Relaxed structures: LuPt2Si2

In LuPt2Si2, every Pt atom was replaced by Mn, Ni or Pd. Each began in the structure of LuPt2Si2, and the atoms and the lattice relaxed within its symmetry.

LuPt2Si2 (I4/mmm), unstable to distortion according to a learned potential, relaxed in r2SCAN (VASP):
{"group": "I4/mmm", "cell": {"a": 4.141, "c": 9.761}, "sites": [["Lu", "2a", 0, 0, 0], ["Pt", "4d", 0, 0.5, 0.25], ["Si", "4e", 0, 0, 0.3829]]}

LuNi2Si2 (I4/mmm), held on the lattice of LuPt2Si2, relaxed in r2SCAN (VASP):
{"group": "I4/mmm", "cell": {"a": 4.141, "c": 9.761}, "sites": [["Lu", "2a", 0, 0, 0], ["Ni", "4d", 0, 0.5, 0.25], ["Si", "4e", 0, 0, 0.3686]]}

LuNi2Si2 (I4/mmm), held on the lattice of LuPt2Si2, relaxed in PBEsol (VASP):
{"group": "I4/mmm", "cell": {"a": 4.096, "c": 9.817}, "sites": [["Lu", "2a", 0, 0, 0], ["Ni", "4d", 0, 0.5, 0.25], ["Si", "4e", 0, 0, 0.3698]]}
